Relaxed structures: PtSeTe

In PtSeTe, one Pt atom in 9 was replaced by Al or Rh. All runs used one cell of 27 atoms, in which the atoms and the lattice relaxed.

Al substituting for Pt in PtSeTe (P3m1), 1 in 9, relaxed in r2SCAN+D3(BJ) (VASP):
{"group": "R3m", "cell": {"a": 11.633, "c": 15.807}, "sites": [["Al", "3a", 0, 0, 0.5655], ["Pt", "3a", 0, 0, 0.2257], ["Pt", "3a", 0, 0, 0.8898], ["Pt", "18c", 0.0001, 0.3326, 0.558], ["Se", "9b", 0.2209, 0.1105, 0.6406], ["Se", "9b", 0.222, 0.4439, 0.9729], ["Se", "9b", 0.2221, 0.4443, 0.6371], ["Te", "9b", 0.1098, 0.5549, 0.4689], ["Te", "9b", 0.1105, 0.2211, 0.467], ["Te", "9b", 0.1108, 0.5554, 0.8039]]}

Al substituting for Pt in PtSeTe (P3m1), 1 in 9, relaxed in PBE+D3(BJ) (VASP):
{"group": "R3m", "cell": {"a": 11.695, "c": 15.056}, "sites": [["Al", "3a", 0, 0, 0.5673], ["Pt", "3a", 0, 0, 0.2246], ["Pt", "3a", 0, 0, 0.8911], ["Pt", "18c", 0, 0.3324, 0.5582], ["Se", "9b", 0.2216, 0.1108, 0.6448], ["Se", "9b", 0.222, 0.444, 0.6416], ["Se", "9b", 0.2222, 0.4443, 0.9759], ["Te", "9b", 0.1099, 0.2198, 0.4634], ["Te", "9b", 0.1102, 0.5551, 0.465], ["Te", "9b", 0.1105, 0.5553, 0.7985]]}

Rh substituting for Pt in PtSeTe (P3m1), 1 in 9, relaxed in r2SCAN+D3(BJ) (VASP):
{"group": "R3m", "cell": {"a": 11.686, "c": 15.343}, "sites": [["Pt", "3a", 0, 0, 0.2258], ["Pt", "3a", 0, 0, 0.8912], ["Pt", "18c", 0, 0.3328, 0.5583], ["Rh", "3a", 0, 0, 0.5571], ["Se", "9b", 0.2192, 0.1096, 0.6392], ["Se", "9b", 0.2218, 0.4436, 0.6397], ["Se", "9b", 0.2222, 0.1111, 0.308], ["Te", "9b", 0.1091, 0.2183, 0.4686], ["Te", "9b", 0.1106, 0.5553, 0.8022], ["Te", "9b", 0.1108, 0.5554, 0.4678]]}

Rh substituting for Pt in PtSeTe (P3m1), 1 in 9, relaxed in PBE+D3(BJ) (VASP):
{"group": "R3m", "cell": {"a": 11.734, "c": 14.743}, "sites": [["Pt", "3a", 0, 0, 0.2257], ["Pt", "3a", 0, 0, 0.8917], ["Pt", "18c", 0.0001, 0.3327, 0.5587], ["Rh", "3a", 0, 0, 0.5583], ["Se", "9b", 0.2187, 0.1094, 0.6425], ["Se", "9b", 0.2218, 0.4435, 0.6431], ["Se", "9b", 0.2222, 0.4444, 0.9775], ["Te", "9b", 0.1087, 0.2174, 0.4653], ["Te", "9b", 0.1104, 0.5552, 0.7983], ["Te", "9b", 0.1108, 0.5554, 0.4641]]}
